Orthorhombic Cs2CoTi2O6 from first principles

The starting structure is that of K2ZnGe2O6 (C2221), with Zn replaced by Co, K replaced by Cs, and Ge replaced by Ti.

Method
VASP relaxed the atoms and the lattice in PBE+U, with PBE PAW potentials (O, Ti_pv, Co, Cs_sv), a 520 eV cutoff, Gaussian smearing of 0.05 eV, U = 3.32 eV on Co d and 4×4×2 k-points along the computed cell's own vectors. r2SCAN was run once at that geometry, with no U, from the same starting spins. The spins are collinear and spin–orbit coupling is left out, so no moment has an orbital part. An atom's moment is the part within a sphere round it, so the atoms' moments needn't add up to the cell's. In a test, such moments on V to Ni lay typically 0.2 to 0.4 μB from measured ordered moments. In a test, a search of spin orders like the one below ended with antiparallel spins for three in four known antiferromagnets, and with parallel ones for seven in eight ferromagnets.

Computing times, on virtual CPUs of a shared server
Method | k-points | Work | Runs | Total CPU time
PBE+U (VASP) | 4×4×2 | 1 cell of 22 atoms, relaxed | 3 | 2.5 h
r2SCAN (VASP) | 4×4×2 | 1 cell of 22 atoms, fixed geometry | 1 | 80 min
A total includes any relaxation, mostly from another method's geometry, and further runs for band edges, spin states, other properties or references, whose cells and meshes can differ.

The PBE+U formation energy is against the pure elements, each relaxed by the same method but with no U on Co. It includes the fitted corrections of Wang et al. (2021) that the Materials Project uses: −0.687 eV for each O and −1.638 eV for each Co. In a test on known compounds, such values lay typically 0.05 eV per atom from measured enthalpies, and over 0.18 in one case of ten. It doesn't show whether the crystal is stable against other compounds.

Structure
The crystal is orthorhombic, C2221 (No. 20), with a = 7.199 Å, b = 10.135 Å, c = 11.780 Å. These and the sites are of the conventional cell, and the computed one has 22 atoms.

Element | Site | Position | Spin moment in PBE+U (μB) | Spin moment in r2SCAN (μB)
O | 8c | 0.1761, 0.1929, 0.1730 | 0.04 | 0.05
O | 8c | 0.1294, 0.4337, 0.3581 | 0.04 | 0.05
O | 4a | 0.0345, 0, 0 | 0.00 | 0.00
O | 4b | 0, 0.0587, 3/4 | 0.01 | 0.01
Ti | 8c | 0.1507, 0.0200, 0.1420 | 0.04 | 0.04
Co | 4b | 0, 0.3164, 1/4 | 2.68 | 2.62
Cs | 8c | 0.1068, 0.6761, 0.0777 | 0.00 | 0.00

Results
Property | Method and value
Net spin moment of the 22-atom cell | PBE+U gives 6.00 μB, r2SCAN gives 6.00 μB
Formation energy | PBE+U gives −2.735 eV/atom
Volume | PBE+U gives 19.53 Å³ per atom

In PBE+U the state given has parallel spins, and a gap at the computed k-points. Its spins started with sizes of 0.6 μB on Ti and 4 μB on Co. The crystal was first relaxed from a start with parallel spins, and one other pattern of signs was then tried at that geometry. The first state is the one given. The other had antiparallel spins that cancel, and lay within 1 meV per atom of Co of it, above or below. So small a difference leaves the true order open. The relaxation kept the symmetry of the atoms and their starting spins. Any distortions of under 0.02 Å were then averaged out.